Sr2Ca2As2S (I4/mmm)

This crystal was built from Sr2Ca2Bi2S (I4/mmm) by replacing Bi by As.

Our DFT code relaxed the cell in HSE06, with our DFT code's soft PAW datasets, plane waves to 420 eV, Gaussian smearing of 0.02 eV. A copy was also relaxed with r2SCAN (our DFT code) and the machine-learned potential PET-OMat-S.

Computing times, on virtual CPUs of a shared AMD EPYC server
Method | k-points | One run
HSE06 (our DFT code) | 5×5×5 | 33 s on 4 CPUs
r2SCAN (our DFT code) | 5×5×5 | 34 s on 1 CPU
GLLB-SC (GPAW) | 5×5×5 | not given
r2SCAN-L (VASP) | 5×5×5 | not given
DD-RSH-CAM (VASP) | 3×3×3 | not given
PET-OMat-S | n/a | under 1 s on 1 CPU
One run is the wall time to compute the 7-atom cell from scratch, at fixed geometry with those k-points, plus any analysis of its bands, orbitals and charges, which differs between methods. One run of DD-RSH-CAM (VASP) leaves out the run for its permittivity.

A machine-learned potential finds that this structure, once disturbed, distorts and gains at least 71 meV per atom. The formation energy's elemental references include the S8 molecule.

data_Sr2Ca2As2S
_symmetry_space_group_name_H-M 'I4/mmm'
_symmetry_Int_Tables_number 139
_cell_length_a 5.09
_cell_length_b 5.09
_cell_length_c 16.313
_cell_angle_alpha 90
_cell_angle_beta 90
_cell_angle_gamma 90
loop_
_atom_site_label
_atom_site_fract_x
_atom_site_fract_y
_atom_site_fract_z
S1 0 0 0
Ca1 0 0.5 0
Sr1 0 0 0.1813
As1 0 0 0.371

Property | Method and value
Band gap (eV) | HSE06 gives 1.45, r2SCAN gives 1.27
Formation energy (eV/atom) | HSE06 gives −1.428, r2SCAN gives −1.534, PET-OMat-S gives −1.290
Volume per atom (Å³) | HSE06 gives 30.19, r2SCAN gives 30.15, PET-OMat-S gives 30.57
Bulk modulus (GPa) | PET-OMat-S gives 40
Harmonic-mean electron mass (m_e) | r2SCAN gives 0.342
Harmonic-mean hole mass (m_e) | r2SCAN gives 0.45

In HSE06 the gap is direct. All-electron LDA (VWN) in the program FLEUR disagrees on the harmonic-mean electron mass, giving 0.103 m_e. GLLB-SC in the program GPAW disagrees on the band gap, giving 2.20 eV.

At 0 K, HSE06 finds it unstable, with imaginary vibration at the zone centre (down to 29i cm⁻¹).